Relaxed structures: CrSi2

The crystal structure of CrSi2 was changed from P6422 to fluorite or MoSi2 type. The composition was held, and the atoms and the lattice relaxed within each structure's symmetry.

CrSi2 (Fm-3m), spin-polarized, unstable to distortion according to a learned potential, relaxed in r2SCAN (VASP):
{"group": "Fm-3m", "cell": {"a": 5.7}, "sites": [["Cr", "4a", 0, 0, 0], ["Si", "8c", 0.25, 0.25, 0.25]]}

CrSi2 (I4/mmm), relaxed in PBE (VASP):
{"group": "I4/mmm", "cell": {"a": 3.08, "c": 7.528}, "sites": [["Cr", "2a", 0, 0, 0], ["Si", "4e", 0, 0, 0.337]]}
